Relaxed structures from a DFT study of vanadium (V, which isn't a vacancy) on Y's site in Y2O3 (Ia-3)

They can include metastable forms and reference structures, such as a clean host or a free molecule. Learned potentials proposed many of the starting structures, and made any amorphous part.

A periodic cell (O48VY31, charge -3, atomic moments summing to 2.6 μB), relaxed in r2SCAN:
80
Lattice="0 0 -10.6087 0 10.6087 0 10.6087 0 0" pbc="T T T"
Y 5.271 5.269 -10.603
Y 2.68 8.341 -10.569
Y 0.151 0.113 -10.508
Y 2.558 2.906 -10.492
Y 7.887 7.683 -10.501
Y 5.392 10.509 -10.494
O 3.927 1.372 -9.665
O 6.787 3.918 -9.583
O 1.495 6.712 -9.579
O 9.274 9.241 -9.627
O 9.489 1.503 -9.239
O 0.949 3.946 -9.222
O 6.273 6.688 -9.209
O 4.188 9.15 -9.195
O 6.712 1.109 -9.097
O 3.883 4.232 -9.109
O 9.207 6.377 -9.094
O 1.437 9.577 -9.048
Y 5.278 2.61 -8.317
Y 0.047 7.99 -8.315
V 2.758 0.356 -8.235
Y 2.291 5.311 -7.963
Y 7.598 5.289 -7.961
Y 8.263 10.519 -8.041
Y 0.101 2.534 -7.695
Y 5.332 8.073 -7.639
O 1.426 0.917 -6.783
O 4.219 1.458 -6.752
O 9.233 4.25 -6.809
O 3.924 6.297 -6.808
O 6.346 3.784 -6.684
O 1.041 6.777 -6.68
O 9.565 9.073 -6.695
O 6.733 9.624 -6.697
O 9.146 1.346 -6.354
O 1.503 3.887 -6.357
O 6.811 6.68 -6.338
O 3.989 9.064 -6.114
Y 2.67 2.251 -5.356
Y 7.985 2.966 -5.339
Y 5.301 5.292 -5.326
Y 10.604 5.278 -5.329
Y 2.688 7.579 -5.302
Y 7.955 8.305 -5.294
Y 0.019 10.572 -5.342
Y 5.281 10.597 -5.34
O 6.818 1.386 -4.25
O 3.813 3.893 -4.275
O 9.129 6.676 -4.256
O 1.497 9.192 -4.25
O 1.036 1.477 -3.973
O 9.561 3.809 -3.937
O 4.273 6.729 -3.896
O 6.369 9.106 -3.909
O 3.933 1.044 -3.821
O 6.688 4.259 -3.81
O 1.369 6.308 -3.784
O 9.254 9.555 -3.814
Y 5.309 2.629 -2.98
Y 0.011 7.961 -2.966
Y 7.637 0 -2.651
Y 2.336 10.588 -2.67
Y 2.998 5.256 -2.625
Y 8.288 5.327 -2.64
Y 0.01 2.65 -2.338
Y 5.312 7.946 -2.317
O 9.267 1.071 -1.498
O 1.351 4.264 -1.475
O 6.664 6.333 -1.473
O 3.961 9.547 -1.495
O 6.38 1.467 -1.378
O 4.254 3.779 -1.382
O 9.537 6.835 -1.375
O 1.082 9.14 -1.363
O 1.535 1.403 -1.183
O 9.108 3.949 -1.059
O 6.831 9.205 -1.124
O 3.794 6.672 -1.032
Y 7.954 2.315 -0.013
Y 10.583 5.355 -0.01

A periodic cell (O48VY31, charge +2), relaxed in r2SCAN:
80
Lattice="0 0 -10.6087 0 10.6087 0 10.6087 0 0" pbc="T T T"
Y 7.95 2.327 -10.604
Y 5.33 5.287 -10.599
Y 7.985 7.622 -10.6
Y 5.35 10.534 -10.591
O 6.802 3.921 -9.548
O 1.51 6.746 -9.533
O 9.224 9.247 -9.547
O 4.39 8.987 -9.373
O 3.541 1.113 -9.183
O 9.572 1.506 -9.231
O 1.044 3.858 -9.239
O 6.387 6.782 -9.225
O 6.658 1.048 -9.105
O 3.929 4.18 -9.1
O 9.26 6.369 -9.091
O 1.632 9.725 -8.886
Y 0.004 7.926 -8.262
Y 5.319 2.641 -8.221
Y 8.325 0.009 -7.954
Y 2.334 5.313 -7.952
Y 7.625 5.306 -7.956
V 2.805 0.049 -7.922
Y 5.331 7.971 -7.698
Y 10.604 2.707 -7.644
O 1.588 0.937 -6.987
O 9.252 4.255 -6.807
O 3.93 6.444 -6.807
O 6.658 9.573 -6.804
O 6.362 3.814 -6.678
O 1.044 6.77 -6.667
O 9.572 9.121 -6.675
O 3.538 9.507 -6.749
O 4.286 1.547 -6.612
O 9.216 1.381 -6.356
O 1.503 3.889 -6.369
O 6.811 6.689 -6.359
Y 5.345 0.08 -5.32
Y 2.723 2.348 -5.279
Y 7.982 3.003 -5.303
Y 0.003 5.295 -5.292
Y 5.328 5.339 -5.308
Y 2.608 7.602 -5.3
Y 7.95 8.294 -5.307
Y 10.601 10.57 -5.259
O 6.811 1.378 -4.29
O 3.833 3.947 -4.254
O 1.535 9.236 -4.259
O 9.139 6.695 -4.249
O 1.066 1.494 -3.977
O 9.575 3.814 -3.924
O 4.256 6.835 -3.948
O 6.352 9.138 -3.935
O 3.957 1.051 -3.805
O 6.697 4.27 -3.821
O 1.404 6.364 -3.826
O 9.262 9.58 -3.809
Y 5.325 2.667 -2.98
Y 0.015 7.959 -2.967
Y 7.618 0.008 -2.651
Y 2.344 0.008 -2.649
Y 3.017 5.313 -2.65
Y 8.307 5.313 -2.647
Y 0.014 2.67 -2.326
Y 5.327 7.958 -2.32
O 9.266 1.043 -1.49
O 1.405 4.265 -1.471
O 6.698 6.355 -1.475
O 3.959 9.58 -1.511
O 6.361 1.488 -1.374
O 4.255 3.79 -1.353
O 9.577 6.814 -1.37
O 1.069 9.138 -1.319
O 3.831 6.676 -1.052
O 1.535 1.393 -1.043
O 9.14 3.933 -1.043
O 6.827 9.244 -1.026
Y 0 0.059 -0.036
Y 2.609 3.024 0
Y 0.008 5.336 -0.004
Y 2.741 8.28 -0.013

A periodic cell (O96VY63, charge +2), relaxed in r2SCAN:
160
Lattice="-10.6087 -10.6087 0 -10.6087 0 -10.6087 0 -10.6087 -10.6087" pbc="T T T"
O -12.004 -11.986 -20.162
O -14.867 -14.429 -19.836
O -17.306 -17.059 -19.719
Y -13.606 -15.921 -18.563
Y -12.896 -10.609 -18.565
Y -10.624 -7.91 -18.252
Y -15.91 -13.259 -18.221
O -9.012 -9.705 -17.616
O -17.285 -14.885 -17.414
O -14.514 -11.652 -17.41
O -14.867 -17.412 -17.285
O -11.631 -12.104 -17.287
O -16.93 -19.676 -17.216
O -19.733 -17.348 -16.979
O -14.414 -14.539 -16.953
O -12.005 -9.232 -16.968
Y -15.896 -21.15 -15.921
Y -13.251 -18.222 -15.911
Y -15.903 -15.903 -15.905
Y -18.566 -13.605 -15.916
Y -13.262 -12.928 -15.914
Y -10.618 -10.651 -15.876
Y -7.898 -8.275 -15.893
Y -10.608 -5.303 -15.907
O -14.431 -19.847 -14.888
O -17.402 -17.29 -14.863
O -12.09 -14.535 -14.865
O -9.079 -11.981 -14.882
O -14.403 -9.231 -14.877
O -9.556 -9.12 -14.595
O -11.647 -17.413 -14.53
O -16.958 -14.421 -14.539
O -14.85 -12.104 -14.533
O -11.656 -6.799 -14.543
O -14.53 -16.963 -14.415
O -19.843 -14.872 -14.42
O -9.214 -14.861 -14.436
O -11.961 -11.642 -14.426
O -6.673 -9.569 -14.405
Y -15.902 -18.559 -13.587
Y -10.602 -13.269 -13.592
Y -18.227 -15.913 -13.261
Y -12.914 -15.913 -13.261
Y -13.608 -10.6 -13.259
Y -3 -10.618 -13.263
Y -12.919 -5.304 -13.261
Y -8.289 -10.604 -13.243
Y -10.602 -18.558 -12.93
Y -15.902 -13.268 -12.935
Y -5.304 -13.262 -12.908
Y -10.612 -7.958 -12.927
O -11.962 -20.184 -12.095
O -9.214 -16.965 -12.086
O -14.53 -14.864 -12.107
O -6.675 -11.653 -12.095
O -17.281 -11.648 -12.117
O -11.994 -9.563 -12.107
O -9.234 -6.346 -12.102
O -11.647 -14.413 -11.992
O -9.562 -12.098 -11.991
O -14.899 -9.13 -11.978
O -4.242 -9.114 -11.989
O -6.35 -6.797 -11.983
O -11.656 -3.81 -11.979
O -20.165 -12.097 -11.927
O -12.09 -17.292 -11.657
O -17.402 -14.536 -11.658
O -9.121 -9.224 -11.664
O -12.1 -6.686 -11.65
O -6.793 -14.547 -11.649
O -14.43 -11.98 -11.634
O -3.794 -11.987 -11.645
Y -10.618 -21.175 -10.646
Y -8.007 -18.209 -10.61
Y -15.903 -15.923 -10.617
Y -10.614 -15.891 -10.611
Y -13.251 -13.605 -10.611
Y -18.507 -12.942 -10.629
Y -7.953 -12.915 -10.602
Y -15.895 -10.677 -10.601
Y -10.613 -10.607 -10.606
Y -5.3 -10.608 -10.6
Y -13.277 -8.299 -10.609
Y -2.653 -8.29 -10.609
Y -7.958 -7.612 -10.606
Y -15.911 -5.322 -10.597
Y -10.608 -5.306 -10.615
Y -13.256 -2.995 -10.604
O -9.105 -14.538 -9.559
O -12.111 -11.982 -9.564
O -6.792 -9.227 -9.568
O -3.805 -6.679 -9.57
O -14.43 -6.696 -9.546
O -9.124 -3.87 -9.543
O -16.929 -12.151 -9.307
O -9.581 -17.389 -9.246
O -14.867 -14.415 -9.238
O -6.341 -12.1 -9.228
O -17.705 -9.494 -9.184
O -11.677 -9.117 -9.228
O -1.023 -9.114 -9.235
O -9.562 -6.779 -9.228
O -11.986 -14.863 -9.12
O -9.232 -11.651 -9.116
O -14.595 -9.569 -9.112
O -3.905 -9.566 -9.112
O -6.676 -6.332 -9.107
O -11.979 -4.256 -9.094
O -9.011 -0.905 -8.905
Y -10.608 -13.256 -8.296
Y -5.301 -7.958 -8.301
Y -10.623 -2.699 -8.27
Y -15.912 -7.972 -8.22
Y -8.295 -15.916 -7.955
V -18.415 -10.609 -7.956
Y -12.932 -10.609 -7.957
Y -7.611 -10.609 -7.957
Y -8.295 -5.302 -7.958
Y -2.998 -5.297 -7.959
Y -5.303 -2.637 -7.693
Y -10.608 -7.962 -7.618
O -14.595 -11.649 -6.801
O -9.232 -9.567 -6.797
O -11.986 -6.355 -6.793
O -1.371 -6.353 -6.82
O -6.697 -4.158 -6.803
O -9.562 -14.438 -6.685
O -11.677 -12.101 -6.686
O -6.341 -9.117 -6.685
O -4.259 -6.789 -6.686
O -9.58 -3.828 -6.668
O -7.096 -1.115 -6.729
O -9.104 -6.679 -6.354
O -3.821 -3.913 -6.368
O -6.792 -11.991 -6.345
O -12.111 -9.236 -6.349
Y -13.277 -12.919 -5.305
Y -10.613 -10.611 -5.307
Y -5.3 -10.61 -5.313
Y -7.953 -8.303 -5.311
Y -2.648 -7.614 -5.309
Y -10.613 -5.327 -5.302
Y -5.302 -5.286 -5.316
Y -8.007 -3.009 -5.304
O -6.793 -6.671 -4.264
O -1.492 -3.923 -4.263
O -9.121 -11.994 -4.249
O -9.562 -9.119 -3.922
O -6.363 -3.778 -3.946
O -4.291 -1.479 -3.935
O -11.994 -11.654 -3.806
O -6.675 -9.565 -3.818
O -3.925 -6.338 -3.828
Y -10.612 -13.259 -2.986
Y -5.304 -7.955 -3.005
Y -8.289 -10.614 -2.67
Y -7.6 -5.304 -2.652
O -3.926 -4.271 -1.476
O -6.363 -6.831 -1.359
O -9.079 -9.237 -1.032

A periodic cell (O96VY63, atomic moments summing to 1.9 μB), relaxed in r2SCAN:
160
Lattice="-10.6087 -10.6087 0 -10.6087 0 -10.6087 0 -10.6087 -10.6087" pbc="T T T"
Y -21.169 -21.19 -21.183
O -12.049 -11.979 -20.17
O -14.864 -14.42 -19.839
O -17.293 -16.977 -19.723
Y -13.605 -15.916 -18.566
Y -12.9 -10.609 -18.564
Y -15.907 -13.261 -18.219
Y -10.568 -7.981 -18.229
O -9.116 -9.647 -17.5
O -17.291 -14.87 -17.408
O -14.525 -11.649 -17.407
O -16.97 -19.786 -17.326
O -14.887 -17.42 -17.289
O -11.645 -12.111 -17.293
O -19.715 -17.313 -16.966
O -14.419 -14.537 -16.952
O -12.05 -9.239 -16.957
Y -7.934 -8.339 -15.956
Y -13.267 -18.228 -15.913
Y -15.915 -15.915 -15.909
Y -10.61 -15.914 -15.912
Y -18.566 -13.609 -15.912
Y -13.254 -12.914 -15.91
Y -15.908 -10.609 -15.912
Y -10.562 -10.635 -15.947
Y -10.604 -5.314 -15.915
O -14.437 -19.851 -14.889
O -17.407 -17.303 -14.882
O -12.101 -14.534 -14.867
O -9.101 -11.991 -14.86
O -14.411 -9.231 -14.872
O -9.563 -9.121 -14.57
O -11.653 -17.409 -14.534
O -16.957 -14.419 -14.53
O -14.865 -12.101 -14.528
O -11.651 -6.797 -14.537
O -14.535 -16.962 -14.418
O -19.84 -14.872 -14.418
O -9.225 -14.866 -14.428
O -11.97 -11.641 -14.432
O -6.684 -9.579 -14.434
Y -15.918 -18.573 -13.614
Y -10.605 -13.259 -13.606
Y -18.219 -15.913 -13.26
Y -12.919 -15.912 -13.261
Y -13.604 -10.607 -13.254
Y -8.3 -10.605 -13.261
Y -2.996 -10.611 -13.266
Y -12.916 -5.304 -13.26
Y -10.606 -18.566 -12.917
Y -15.918 -13.253 -12.905
Y -5.299 -13.263 -12.911
Y -10.607 -7.958 -12.928
O -11.971 -20.184 -12.089
O -9.225 -16.96 -12.093
O -14.536 -14.865 -12.102
O -17.292 -11.639 -12.087
O -6.679 -11.65 -12.1
O -11.988 -9.562 -12.101
O -9.231 -6.346 -12.102
O -11.653 -14.416 -11.986
O -20.171 -12.097 -11.952
O -9.564 -12.1 -11.985
O -14.881 -9.109 -11.98
O -4.256 -9.117 -11.992
O -6.349 -6.798 -11.99
O -11.65 -3.812 -11.983
O -12.101 -17.292 -11.654
O -6.795 -14.538 -11.651
O -9.116 -9.225 -11.66
O -12.096 -6.68 -11.651
O -17.407 -14.523 -11.638
O -14.436 -11.975 -11.632
O -3.803 -11.987 -11.647
Y -7.963 -18.245 -10.584
Y -15.914 -15.912 -10.611
Y -10.61 -15.912 -10.609
Y -13.266 -13.598 -10.607
Y -18.543 -12.88 -10.565
Y -7.955 -12.915 -10.608
Y -15.943 -10.6 -10.57
Y -10.608 -10.605 -10.608
Y -5.299 -10.608 -10.608
Y -13.266 -8.295 -10.607
Y -2.645 -8.304 -10.61
Y -7.958 -7.609 -10.609
Y -15.909 -5.315 -10.606
Y -10.604 -5.295 -10.604
Y -13.244 -2.99 -10.6
O -9.115 -14.533 -9.566
O -12.101 -11.983 -9.565
O -6.795 -9.228 -9.567
O -14.423 -6.685 -9.562
O -3.81 -6.68 -9.568
O -9.107 -3.904 -9.554
O -17.529 -9.317 -9.429
O -9.568 -17.405 -9.234
O -14.887 -14.406 -9.232
O -6.342 -12.102 -9.229
O -16.969 -12.042 -9.195
O -11.656 -9.114 -9.228
O -1.036 -9.107 -9.227
O -9.565 -6.79 -9.228
O -11.992 -14.863 -9.116
O -9.227 -11.649 -9.114
O -14.545 -9.559 -9.114
O -3.916 -9.568 -9.113
O -6.682 -6.347 -9.111
O -11.973 -4.248 -9.101
O -9.115 -0.963 -9.02
Y -10.609 -13.259 -8.301
Y -15.942 -7.989 -8.28
Y -5.299 -7.956 -8.302
Y -10.568 -2.629 -8.29
Y -8.299 -15.915 -7.959
V -18.227 -10.611 -7.956
Y -12.922 -10.609 -7.956
Y -7.607 -10.609 -7.955
Y -8.299 -5.303 -7.952
Y -2.996 -5.301 -7.954
Y -10.609 -7.958 -7.61
Y -5.333 -2.621 -7.632
O -14.545 -11.659 -6.798
O -9.228 -9.568 -6.798
O -11.992 -6.354 -6.796
O -1.365 -6.361 -6.81
O -6.685 -4.241 -6.797
O -9.565 -14.427 -6.683
O -11.657 -12.103 -6.684
O -6.342 -9.115 -6.682
O -4.256 -6.798 -6.681
O -9.568 -3.813 -6.677
O -6.92 -1.293 -6.483
O -3.814 -3.924 -6.35
O -6.794 -11.989 -6.344
O -12.101 -9.235 -6.346
O -9.115 -6.684 -6.345
Y -13.266 -12.923 -5.304
Y -10.608 -10.613 -5.304
Y -7.954 -8.302 -5.303
Y -2.636 -7.619 -5.311
Y -5.3 -5.294 -5.305
Y -7.962 -2.973 -5.329
Y -5.334 -0.009 -5.342
O -9.116 -11.993 -4.252
O -6.794 -6.679 -4.26
O -1.488 -3.929 -4.26
O -9.565 -9.118 -3.928
O -6.351 -3.79 -3.936
O -4.273 -1.501 -3.932
O -11.988 -11.655 -3.811
O -6.679 -9.568 -3.812
O -3.919 -6.347 -3.816
Y -10.607 -13.259 -2.984
Y -5.3 -7.955 -2.999
Y -8.3 -10.612 -2.651
Y -7.613 -5.305 -2.652
O -3.919 -4.263 -1.486
O -6.351 -6.818 -1.366
O -9.102 -9.225 -1.055

A periodic cell (O96VY63, charge -2, atomic moments summing to 2 μB), relaxed in r2SCAN:
160
Lattice="-10.6087 -10.6087 0 -10.6087 0 -10.6087 0 -10.6087 -10.6087" pbc="T T T"
Y -21.201 -21.201 -21.205
O -12.08 -11.976 -20.17
O -14.863 -14.415 -19.835
O -17.294 -16.912 -19.725
Y -13.599 -15.924 -18.57
Y -12.92 -10.619 -18.558
Y -15.913 -13.274 -18.212
Y -10.567 -8.001 -18.228
O -9.167 -9.585 -17.477
O -17.302 -14.872 -17.399
O -14.562 -11.65 -17.404
O -14.866 -17.397 -17.297
O -11.75 -12.14 -17.3
O -16.884 -19.691 -17.247
O -19.712 -17.302 -16.958
O -14.433 -14.544 -16.954
O -12.064 -9.257 -16.971
Y -10.482 -10.73 -16.026
Y -7.927 -8.351 -15.967
Y -13.28 -18.232 -15.921
Y -15.921 -15.937 -15.924
Y -18.564 -13.617 -15.907
Y -13.271 -12.931 -15.898
Y -15.913 -10.616 -15.902
Y -10.601 -5.327 -15.916
O -17.415 -17.303 -14.866
O -12.121 -14.563 -14.857
O -14.415 -9.242 -14.879
O -14.398 -19.835 -14.843
O -9.1 -12.021 -14.767
O -9.546 -9.153 -14.562
O -11.685 -17.44 -14.522
O -16.954 -14.425 -14.528
O -14.885 -12.103 -14.525
O -11.646 -6.81 -14.541
O -14.549 -16.96 -14.42
O -19.834 -14.88 -14.417
O -9.251 -14.879 -14.44
O -11.976 -11.687 -14.43
O -6.666 -9.581 -14.408
Y -15.922 -18.579 -13.607
Y -10.611 -13.273 -13.593
Y -18.214 -15.92 -13.257
Y -12.931 -15.926 -13.256
Y -13.589 -10.623 -13.262
Y -8.292 -10.617 -13.264
Y -2.994 -10.614 -13.256
Y -12.909 -5.314 -13.259
Y -10.611 -18.567 -12.913
Y -15.918 -13.258 -12.898
Y -5.301 -13.264 -12.933
Y -10.594 -7.983 -12.942
O -11.994 -20.165 -12.102
O -9.246 -16.929 -12.132
O -14.544 -14.883 -12.091
O -17.29 -11.661 -12.082
O -6.675 -11.656 -12.087
O -11.97 -9.58 -12.102
O -9.225 -6.36 -12.105
O -11.665 -14.432 -11.976
O -20.177 -12.096 -11.986
O -9.571 -12.12 -11.954
O -14.839 -9.123 -11.999
O -4.27 -9.121 -11.976
O -6.345 -6.801 -11.979
O -11.643 -3.818 -11.986
O -6.797 -14.525 -11.657
O -14.405 -12.004 -11.656
O -12.09 -6.694 -11.66
O -12.108 -17.294 -11.642
O -17.41 -14.533 -11.639
O -3.803 -11.988 -11.637
O -9.112 -9.237 -11.65
Y -7.935 -18.207 -10.627
Y -10.608 -15.922 -10.607
Y -13.266 -13.611 -10.602
Y -18.558 -12.881 -10.56
Y -7.951 -12.921 -10.606
Y -10.602 -10.616 -10.606
Y -5.301 -10.622 -10.605
Y -13.263 -8.311 -10.609
Y -2.655 -8.304 -10.604
Y -7.961 -7.617 -10.608
Y -15.906 -5.306 -10.612
Y -10.609 -5.293 -10.591
Y -5.317 -5.297 -10.592
Y -13.229 -2.995 -10.582
Y -15.944 -10.602 -10.543
O -17.261 -9.088 -9.777
O -9.119 -14.535 -9.565
O -12.092 -11.999 -9.562
O -6.802 -9.24 -9.563
O -14.412 -6.685 -9.581
O -3.817 -6.681 -9.561
O -9.102 -3.918 -9.559
O -9.57 -17.403 -9.237
O -14.875 -14.415 -9.223
O -17.017 -12.082 -9.154
O -6.345 -12.11 -9.22
O -11.637 -9.124 -9.228
O -1.058 -9.107 -9.235
O -9.569 -6.809 -9.229
O -9.206 -0.95 -9.153
O -11.987 -14.875 -9.105
O -9.225 -11.656 -9.103
O -14.5 -9.581 -9.103
O -3.932 -9.567 -9.109
O -6.687 -6.365 -9.114
O -11.977 -4.273 -9.112
Y -10.604 -13.268 -8.299
Y -15.959 -8.012 -8.319
Y -5.306 -7.96 -8.298
Y -10.499 -2.576 -8.223
Y -8.304 -15.924 -7.962
Y -12.902 -10.618 -7.954
Y -7.606 -10.619 -7.95
Y -8.319 -5.319 -7.948
Y -2.998 -5.306 -7.944
V -7.884 -0.432 -7.713
Y -10.606 -7.973 -7.604
Y -5.332 -2.618 -7.598
O -14.493 -11.666 -6.798
O -9.226 -9.591 -6.791
O -11.993 -6.384 -6.8
O -1.369 -6.361 -6.801
O -6.698 -4.269 -6.813
O -9.568 -14.429 -6.677
O -11.631 -12.115 -6.672
O -6.345 -9.124 -6.68
O -4.254 -6.81 -6.684
O -9.645 -3.963 -6.694
O -6.805 -11.995 -6.338
O -12.097 -9.247 -6.338
O -9.117 -6.732 -6.338
O -3.808 -3.933 -6.339
O -6.711 -1.385 -6.263
Y -8.05 -2.934 -5.419
Y -13.259 -12.925 -5.3
Y -15.901 -10.59 -5.342
Y -10.603 -10.619 -5.293
Y -7.95 -8.317 -5.296
Y -2.63 -7.642 -5.316
Y -10.619 -5.344 -5.288
Y -5.319 -5.29 -5.303
O -6.795 -6.69 -4.273
O -1.482 -3.938 -4.26
O -9.103 -11.993 -4.25
O -9.564 -9.122 -3.923
O -6.339 -3.806 -3.938
O -4.229 -1.498 -3.917
O -11.974 -11.66 -3.8
O -6.678 -9.571 -3.796
O -3.914 -6.356 -3.816
Y -10.598 -13.267 -2.988
Y -5.292 -7.957 -2.986
Y -7.612 -5.276 -2.686
Y -8.295 -10.61 -2.628
O -3.911 -4.258 -1.496
O -6.336 -6.755 -1.413
O -9.125 -9.21 -1.065

A periodic cell (O96VY63, charge -3, atomic moments summing to 2.4 μB), relaxed in r2SCAN:
160
Lattice="-10.6087 -10.6087 0 -10.6087 0 -10.6087 0 -10.6087 -10.6087" pbc="T T T"
Y -15.916 -15.923 -21.207
Y -10.609 -10.605 -21.194
O -12.095 -11.985 -20.155
O -14.873 -14.425 -19.824
O -17.304 -16.921 -19.713
Y -13.604 -15.93 -18.556
Y -12.938 -10.627 -18.541
Y -15.926 -13.283 -18.205
Y -10.577 -8.013 -18.216
O -9.173 -9.597 -17.459
O -17.311 -14.884 -17.381
O -14.574 -11.664 -17.389
O -14.867 -17.4 -17.289
O -11.757 -12.149 -17.286
O -16.867 -19.661 -17.206
O -12.066 -9.27 -16.952
O -19.724 -17.315 -16.945
O -14.445 -14.551 -16.942
Y -10.492 -10.741 -16.009
Y -13.291 -18.244 -15.91
Y -10.63 -15.964 -15.88
Y -15.931 -15.948 -15.91
Y -18.572 -13.621 -15.891
Y -13.283 -12.944 -15.884
Y -15.923 -10.627 -15.889
Y -7.935 -8.353 -15.948
Y -10.613 -5.339 -15.903
O -14.425 -9.253 -14.859
O -14.41 -19.844 -14.829
O -17.424 -17.312 -14.848
O -12.131 -14.574 -14.842
O -9.113 -12.034 -14.752
O -11.698 -17.449 -14.509
O -16.962 -14.438 -14.514
O -14.891 -12.112 -14.508
O -9.557 -9.166 -14.547
O -11.66 -6.821 -14.527
O -14.559 -16.971 -14.408
O -19.846 -14.89 -14.406
O -9.264 -14.887 -14.425
O -11.987 -11.695 -14.419
O -6.678 -9.593 -14.392
Y -15.933 -18.588 -13.587
Y -10.625 -13.282 -13.572
Y -18.232 -15.932 -13.243
Y -12.948 -15.936 -13.239
Y -13.596 -10.634 -13.243
Y -8.301 -10.628 -13.247
Y -3.003 -10.624 -13.243
Y -12.929 -5.327 -13.245
Y -10.623 -18.577 -12.903
Y -15.93 -13.267 -12.888
Y -5.314 -13.274 -12.926
Y -10.604 -7.989 -12.933
O -12.006 -20.175 -12.087
O -9.255 -16.943 -12.115
O -14.555 -14.891 -12.076
O -17.301 -11.667 -12.064
O -6.687 -11.67 -12.074
O -11.981 -9.585 -12.087
O -9.239 -6.367 -12.086
O -11.677 -14.446 -11.961
O -20.19 -12.103 -11.976
O -14.856 -9.139 -11.979
O -4.278 -9.131 -11.963
O -6.356 -6.809 -11.965
O -11.656 -3.829 -11.972
O -9.578 -12.129 -11.939
O -12.118 -17.306 -11.629
O -17.42 -14.543 -11.629
O -6.805 -14.538 -11.643
O -14.424 -12.011 -11.635
O -3.817 -12 -11.627
O -9.125 -9.247 -11.639
O -12.099 -6.703 -11.645
Y -7.945 -18.219 -10.612
Y -10.62 -15.934 -10.593
Y -13.277 -13.615 -10.587
Y -18.571 -12.898 -10.553
Y -7.961 -12.939 -10.589
Y -10.613 -10.627 -10.593
Y -5.312 -10.629 -10.593
Y -13.274 -8.315 -10.596
Y -2.667 -8.309 -10.588
Y -7.972 -7.634 -10.595
Y -10.621 -5.303 -10.576
Y -5.329 -5.307 -10.578
Y -13.243 -3 -10.571
Y -15.957 -10.614 -10.525
O -17.264 -9.09 -9.761
O -9.133 -14.548 -9.55
O -6.809 -9.25 -9.55
O -14.424 -6.692 -9.565
O -12.101 -12.009 -9.545
O -3.83 -6.692 -9.546
O -9.112 -3.928 -9.543
O -9.576 -17.415 -9.222
O -14.884 -14.427 -9.208
O -6.356 -12.115 -9.208
O -11.65 -9.137 -9.216
O -1.067 -9.121 -9.22
O -9.58 -6.817 -9.215
O -11.997 -14.888 -9.094
O -17.034 -12.101 -9.141
O -9.238 -11.669 -9.091
O -14.51 -9.59 -9.09
O -3.944 -9.578 -9.097
O -6.698 -6.377 -9.102
O -11.987 -4.275 -9.098
O -9.228 -0.971 -9.149
Y -10.616 -13.281 -8.276
Y -15.966 -8.014 -8.304
Y -5.317 -7.971 -8.276
Y -10.515 -2.589 -8.206
Y -8.31 -15.933 -7.945
Y -12.916 -10.629 -7.94
Y -7.626 -10.628 -7.937
Y -8.324 -5.333 -7.935
Y -3.003 -5.317 -7.929
V -7.92 -0.468 -7.691
Y -10.617 -7.984 -7.596
Y -5.339 -2.63 -7.588
O -14.508 -11.671 -6.781
O -9.239 -9.6 -6.773
O -12 -6.391 -6.784
O -1.381 -6.378 -6.787
O -6.712 -4.274 -6.8
O -9.577 -14.441 -6.662
O -11.643 -12.122 -6.656
O -6.358 -9.138 -6.665
O -4.269 -6.814 -6.667
O -9.656 -3.976 -6.682
O -6.814 -12.005 -6.326
O -12.106 -9.256 -6.325
O -9.132 -6.742 -6.323
O -3.823 -3.941 -6.326
O -6.72 -1.393 -6.25
Y -8.064 -2.945 -5.406
Y -13.271 -12.94 -5.285
Y -15.912 -10.594 -5.327
Y -10.615 -10.628 -5.277
Y -7.961 -8.32 -5.282
Y -2.645 -7.657 -5.304
Y -5.331 -5.296 -5.289
O -6.805 -6.699 -4.256
O -9.118 -12.003 -4.237
O -1.492 -3.95 -4.245
O -9.574 -9.132 -3.909
O -6.362 -3.812 -3.926
O -4.245 -1.502 -3.907
O -11.987 -11.673 -3.786
O -6.688 -9.578 -3.784
O -3.929 -6.367 -3.806
Y -10.611 -13.281 -2.972
Y -5.302 -7.967 -2.967
Y -7.628 -5.286 -2.67
Y -8.303 -10.619 -2.617
O -3.926 -4.266 -1.481
O -6.348 -6.766 -1.397
O -9.136 -9.223 -1.047
